Relaxed structures: W2Si3C5

In W2Si3C5, every W atom was replaced by Nb or Mo. Each began in the structure of W2Si3C5, and the atoms and the lattice relaxed within its symmetry.

W2Si3C5 (R3m), relaxed in r2SCAN (our DFT code):
{"group": "R3m", "cell": {"a": 3.104, "c": 40.618}, "sites": [["C", "3a", 0, 0, 0.2082], ["C", "3a", 0, 0, 0.3933], ["C", "3a", 0, 0, 0.6028], ["C", "3a", 0, 0, 0.8015], ["C", "3a", 0, 0, 0.9981], ["Si", "3a", 0, 0, 0.0452], ["Si", "3a", 0, 0, 0.2548], ["Si", "3a", 0, 0, 0.6499], ["W", "3a", 0, 0, 0.4453], ["W", "3a", 0, 0, 0.851]]}

W2Si3C5 (R3m), relaxed in OFR2 (VASP):
{"group": "R3m", "cell": {"a": 3.104, "c": 40.773}, "sites": [["C", "3a", 0, 0, 0.2083], ["C", "3a", 0, 0, 0.3933], ["C", "3a", 0, 0, 0.6029], ["C", "3a", 0, 0, 0.8015], ["C", "3a", 0, 0, 0.9981], ["Si", "3a", 0, 0, 0.0451], ["Si", "3a", 0, 0, 0.2548], ["Si", "3a", 0, 0, 0.6499], ["W", "3a", 0, 0, 0.4451], ["W", "3a", 0, 0, 0.8509]]}

W2Si3C5 (R3m), relaxed in HSE06 (our DFT code):
{"group": "R3m", "cell": {"a": 3.095, "c": 40.514}, "sites": [["C", "3a", 0, 0, 0.0019], ["C", "3a", 0, 0, 0.1985], ["C", "3a", 0, 0, 0.3972], ["C", "3a", 0, 0, 0.6066], ["C", "3a", 0, 0, 0.792], ["Si", "3a", 0, 0, 0.3501], ["Si", "3a", 0, 0, 0.7452], ["Si", "3a", 0, 0, 0.9548], ["W", "3a", 0, 0, 0.1491], ["W", "3a", 0, 0, 0.5547]]}

W2Si3C5 (R3m), relaxed in HSE12 (our DFT code):
{"group": "R3m", "cell": {"a": 3.09, "c": 40.464}, "sites": [["C", "3a", 0, 0, 0.208], ["C", "3a", 0, 0, 0.3933], ["C", "3a", 0, 0, 0.6028], ["C", "3a", 0, 0, 0.8015], ["C", "3a", 0, 0, 0.998], ["Si", "3a", 0, 0, 0.0452], ["Si", "3a", 0, 0, 0.2549], ["Si", "3a", 0, 0, 0.6499], ["W", "3a", 0, 0, 0.4454], ["W", "3a", 0, 0, 0.8509]]}

Nb2Si3C5 (R3m), unstable to distortion according to a learned potential, relaxed in r2SCAN (our DFT code) (doubtful: two programs disagree under PBEsol):
{"group": "R3m", "cell": {"a": 3.181, "c": 40.635}, "sites": [["C", "3a", 0, 0, 0.2086], ["C", "3a", 0, 0, 0.3922], ["C", "3a", 0, 0, 0.6031], ["C", "3a", 0, 0, 0.801], ["C", "3a", 0, 0, 0.9979], ["Nb", "3a", 0, 0, 0.4455], ["Nb", "3a", 0, 0, 0.852], ["Si", "3a", 0, 0, 0.045], ["Si", "3a", 0, 0, 0.2549], ["Si", "3a", 0, 0, 0.6499]]}

Nb2Si3C5 (R3m), unstable to distortion according to a learned potential, relaxed in PBEsol (our DFT code) (doubtful: two programs disagree under PBEsol):
{"group": "R3m", "cell": {"a": 3.167, "c": 40.575}, "sites": [["C", "3a", 0, 0, 0.2085], ["C", "3a", 0, 0, 0.3924], ["C", "3a", 0, 0, 0.603], ["C", "3a", 0, 0, 0.801], ["C", "3a", 0, 0, 0.9979], ["Nb", "3a", 0, 0, 0.4454], ["Nb", "3a", 0, 0, 0.8519], ["Si", "3a", 0, 0, 0.0451], ["Si", "3a", 0, 0, 0.2549], ["Si", "3a", 0, 0, 0.6499]]}

Nb2Si3C5 (R3m), unstable to distortion according to a learned potential, relaxed in OFR2 (VASP):
{"group": "R3m", "cell": {"a": 3.18, "c": 40.677}, "sites": [["C", "3a", 0, 0, 0.2084], ["C", "3a", 0, 0, 0.3924], ["C", "3a", 0, 0, 0.603], ["C", "3a", 0, 0, 0.801], ["C", "3a", 0, 0, 0.9979], ["Nb", "3a", 0, 0, 0.4455], ["Nb", "3a", 0, 0, 0.8519], ["Si", "3a", 0, 0, 0.0451], ["Si", "3a", 0, 0, 0.2548], ["Si", "3a", 0, 0, 0.6499]]}

Nb2Si3C5 (R3m), unstable to distortion according to a learned potential, relaxed in HSE06 (our DFT code):
{"group": "R3m", "cell": {"a": 3.175, "c": 40.417}, "sites": [["C", "3a", 0, 0, 0.002], ["C", "3a", 0, 0, 0.1993], ["C", "3a", 0, 0, 0.397], ["C", "3a", 0, 0, 0.6075], ["C", "3a", 0, 0, 0.7918], ["Nb", "3a", 0, 0, 0.1482], ["Nb", "3a", 0, 0, 0.5541], ["Si", "3a", 0, 0, 0.35], ["Si", "3a", 0, 0, 0.7451], ["Si", "3a", 0, 0, 0.9548]]}

Mo2Si3C5 (R3m), relaxed in r2SCAN (our DFT code):
{"group": "R3m", "cell": {"a": 3.108, "c": 40.437}, "sites": [["C", "3a", 0, 0, 0.0019], ["C", "3a", 0, 0, 0.1983], ["C", "3a", 0, 0, 0.3974], ["C", "3a", 0, 0, 0.6066], ["C", "3a", 0, 0, 0.7924], ["Mo", "3a", 0, 0, 0.149], ["Mo", "3a", 0, 0, 0.5542], ["Si", "3a", 0, 0, 0.3501], ["Si", "3a", 0, 0, 0.7455], ["Si", "3a", 0, 0, 0.9545]]}

Mo2Si3C5 (R3m), relaxed in PBEsol (our DFT code):
{"group": "R3m", "cell": {"a": 3.096, "c": 40.397}, "sites": [["C", "3a", 0, 0, 0.0018], ["C", "3a", 0, 0, 0.1983], ["C", "3a", 0, 0, 0.3974], ["C", "3a", 0, 0, 0.6063], ["C", "3a", 0, 0, 0.7925], ["Mo", "3a", 0, 0, 0.1491], ["Mo", "3a", 0, 0, 0.5544], ["Si", "3a", 0, 0, 0.3501], ["Si", "3a", 0, 0, 0.7456], ["Si", "3a", 0, 0, 0.9544]]}

Mo2Si3C5 (R3m), relaxed in OFR2 (VASP):
{"group": "R3m", "cell": {"a": 3.108, "c": 40.544}, "sites": [["C", "3a", 0, 0, 0.2076], ["C", "3a", 0, 0, 0.3936], ["C", "3a", 0, 0, 0.6026], ["C", "3a", 0, 0, 0.8017], ["C", "3a", 0, 0, 0.9981], ["Mo", "3a", 0, 0, 0.4456], ["Mo", "3a", 0, 0, 0.8509], ["Si", "3a", 0, 0, 0.0455], ["Si", "3a", 0, 0, 0.2544], ["Si", "3a", 0, 0, 0.6499]]}

Mo2Si3C5 (R3m), relaxed in HSE06 (our DFT code):
{"group": "R3m", "cell": {"a": 3.099, "c": 40.2}, "sites": [["C", "3a", 0, 0, 0.0019], ["C", "3a", 0, 0, 0.1982], ["C", "3a", 0, 0, 0.3976], ["C", "3a", 0, 0, 0.6063], ["C", "3a", 0, 0, 0.793], ["Mo", "3a", 0, 0, 0.1491], ["Mo", "3a", 0, 0, 0.554], ["Si", "3a", 0, 0, 0.3501], ["Si", "3a", 0, 0, 0.7457], ["Si", "3a", 0, 0, 0.9542]]}

Mo2Si3C5 (R3m), relaxed in HSE12 (our DFT code):
{"group": "R3m", "cell": {"a": 3.096, "c": 40.106}, "sites": [["C", "3a", 0, 0, 0.2069], ["C", "3a", 0, 0, 0.3938], ["C", "3a", 0, 0, 0.6023], ["C", "3a", 0, 0, 0.8018], ["C", "3a", 0, 0, 0.9981], ["Mo", "3a", 0, 0, 0.4462], ["Mo", "3a", 0, 0, 0.8508], ["Si", "3a", 0, 0, 0.0458], ["Si", "3a", 0, 0, 0.2543], ["Si", "3a", 0, 0, 0.6499]]}
